Relaxed structures: Ti3MnRh4

One point defect at a time was put into Ti3MnRh4: Ti vacancy (next to 8 Rh and 6 Ti); Ti vacancy (next to 4 Mn, 8 Rh and 2 Ti). The perfect cell has 32 atoms. Its lattice was held, and the atoms relaxed.

Ti3MnRh4 (P4/mmm), spin-polarized, not the ground state, relaxed in PBEsol:
{"group": "P4/mmm", "cell": {"a": 4.146, "c": 6.597}, "sites": [["Mn", "1d", 0.5, 0.5, 0.5], ["Rh", "4i", 0, 0.5, 0.2469], ["Ti", "1a", 0, 0, 0], ["Ti", "1b", 0, 0, 0.5], ["Ti", "1c", 0.5, 0.5, 0]]}

A neutral Ti vacancy (next to 8 Rh and 6 Ti) in Ti3MnRh4 (P4/mmm), 32-atom cell, spin-polarized, not the ground state, relaxed in PBEsol:
{"group": "I4/mmm", "cell": {"a": 8.291, "c": 13.195}, "sites": [["Mn", "8f", 0.25, 0.25, 0.25], ["Rh", "16n", 0, 0.2489, 0.382], ["Rh", "16n", 0, 0.2513, 0.1262], ["Ti", "2b", 0, 0, 0.5], ["Ti", "4c", 0, 0.5, 0], ["Ti", "4d", 0, 0.5, 0.25], ["Ti", "4e", 0, 0, 0.2503], ["Ti", "8h", 0.2333, 0.2333, 0]]}

A neutral Ti vacancy (next to 4 Mn, 8 Rh and 2 Ti) in Ti3MnRh4 (P4/mmm), 32-atom cell, spin-polarized, not the ground state, relaxed in PBEsol:
{"group": "I4/mmm", "cell": {"a": 8.291, "c": 13.195}, "sites": [["Mn", "8h", 0.2405, 0.2405, 0], ["Rh", "16n", 0, 0.2469, 0.3761], ["Rh", "16n", 0, 0.253, 0.1309], ["Ti", "2b", 0, 0, 0.5], ["Ti", "4c", 0, 0.5, 0], ["Ti", "4d", 0, 0.5, 0.25], ["Ti", "4e", 0, 0, 0.2483], ["Ti", "8f", 0.25, 0.25, 0.25]]}
